Relaxed structures: In3GaTe4

In In3GaTe4, one In atom in 12 (site 2 of 3) was replaced by Cd or Pb. All runs used one cell of 32 atoms, in which the atoms and the lattice relaxed.

In3GaTe4 (P3m1), relaxed in PBE+D3(BJ) (VASP):
{"group": "P3m1", "cell": {"a": 4.248, "c": 17.52}, "sites": [["Ga", "1b", "1/3", "2/3", 0.1711], ["In", "1b", "1/3", "2/3", 0.3205], ["In", "1c", "2/3", "1/3", 0.6716], ["In", "1c", "2/3", "1/3", 0.8304], ["Te", "1b", "1/3", "2/3", 0.5894], ["Te", "1b", "1/3", "2/3", 0.9127], ["Te", "1c", "2/3", "1/3", 0.1017], ["Te", "1c", "2/3", "1/3", 0.4025]]}

Cd substituting for In (site 2 of 3) in In3GaTe4 (P3m1), 1 in 12, spin-polarized, relaxed in PBE+D3(BJ) (VASP):
{"group": "P3m1", "cell": {"a": 8.524, "c": 17.236}, "sites": [["Cd", "1a", 0, 0, 0.8343], ["Ga", "1b", "1/3", "2/3", 0.1688], ["Ga", "3d", 0.3338, 0.1669, 0.1686], ["In", "1a", 0, 0, 0.6759], ["In", "1b", "1/3", "2/3", 0.3214], ["In", "3d", 0.334, 0.167, 0.321], ["In", "3d", 0.5025, 0.005, 0.671], ["In", "3d", 0.5037, 0.0075, 0.833], ["Te", "1a", 0, 0, 0.0995], ["Te", "1a", 0, 0, 0.4029], ["Te", "1b", "1/3", "2/3", 0.5914], ["Te", "1b", "1/3", "2/3", 0.9098], ["Te", "3d", 0.0003, 0.5001, 0.099], ["Te", "3d", 0.3311, 0.1655, 0.5875], ["Te", "3d", 0.3333, 0.1666, 0.9148], ["Te", "3d", 0.5001, 0.0002, 0.4038]]}

Pb substituting for In (site 2 of 3) in In3GaTe4 (P3m1), 1 in 12, spin-polarized, relaxed in PBE+D3(BJ) (VASP):
{"group": "P3m1", "cell": {"a": 8.518, "c": 17.528}, "sites": [["Ga", "1b", "1/3", "2/3", 0.1715], ["Ga", "3d", 0.3346, 0.1673, 0.1711], ["In", "1a", 0, 0, 0.6586], ["In", "1b", "1/3", "2/3", 0.3212], ["In", "3d", 0.3349, 0.1674, 0.3208], ["In", "3d", 0.5019, 0.0037, 0.6717], ["In", "3d", 0.502, 0.0041, 0.8312], ["Pb", "1a", 0, 0, 0.8319], ["Te", "1a", 0, 0, 0.1028], ["Te", "1a", 0, 0, 0.4014], ["Te", "1b", "1/3", "2/3", 0.5925], ["Te", "1b", "1/3", "2/3", 0.9105], ["Te", "3d", 0.0003, 0.5001, 0.1017], ["Te", "3d", 0.3442, 0.1721, 0.5846], ["Te", "3d", 0.3461, 0.1731, 0.9189], ["Te", "3d", 0.5001, 0.0002, 0.4032]]}
